Computed properties of YScZnIn (P42/mmc)

This crystal was derived from YScZnIn (F-43m) by rearranging the Sc and Y atoms into a pattern of space group P42/mmc.

Method
Our DFT code relaxed the cell in r2SCAN, with our DFT code's soft PAW datasets, plane waves to 500 eV, Gaussian smearing of 0.1 eV. That geometry also served for PBEsol+SOC (VASP). A copy was also relaxed with the hybrid HSE06 (our DFT code) and PBEsol (our DFT code).

Computing times, on virtual CPUs of a shared AMD EPYC server
Method | k-points | One run
r2SCAN (our DFT code) | 7×7×5 | 37 s on 1 CPU
PBEsol (our DFT code) | 7×7×5 | 24 s on 1 CPU
PBEsol+SOC (VASP) | 7×7×5 | not given
r2SCAN+SOC (our DFT code) | 7×7×5 | 87 s on 1 CPU
HSE06 (our DFT code) | 6×6×4 | 83 s on 4 CPUs
HISS (our DFT code) | 6×6×4 | 88 s on 4 CPUs
One run is the wall time to compute the 8-atom cell from scratch, at fixed geometry with those k-points, plus any analysis of its bands, orbitals and charges, which differs between methods.

HSE06 tends to make a metal's bands too wide and its moments too large, so a GGA is often nearer to measurement. The density of states is a broadened average over interpolated bands, and can be 20% or more from the value at the Fermi level itself.

Structure
The crystal is tetragonal (P42/mmc). Its primitive cell in fractional coordinates:
a, b, c = 5.017, 5.017, 7.221 Å; α, β, γ = 90°, 90°, 90°
Sc 0 0 0.5
Sc 0 0 0
Y 0.5 0.5 0
Y 0.5 0.5 0.5
Zn 0 0.5 0.75
Zn 0.5 0 0.25
In 0 0.5 0.25
In 0.5 0 0.75

Stability
At 0 K, PBEsol finds no imaginary vibration at the zone centre.

Properties
Formation energy (eV/atom): r2SCAN gives −0.462, HSE06 gives −0.453, PBEsol gives −0.415
Volume per atom (Å³): r2SCAN gives 22.72, HSE06 gives 22.86, PBEsol gives 21.98
Bulk modulus (GPa): r2SCAN gives 69, HSE06 gives 67, PBEsol gives 71
Density of states within 0.4 eV of E_F (states/eV per atom): r2SCAN gives 0.65, HSE06 gives 0.52, PBEsol gives 0.72, PBEsol+SOC gives 0.74
Shear modulus (GPa): r2SCAN gives 36, HSE06 gives 37, PBEsol gives 36
Debye temperature from elasticity (K): r2SCAN gives 294, HSE06 gives 298, PBEsol gives 290

It has no band gap in r2SCAN, and the states at the Fermi level are mainly Sc d and Y d. It has none in HSE06 or HISS either.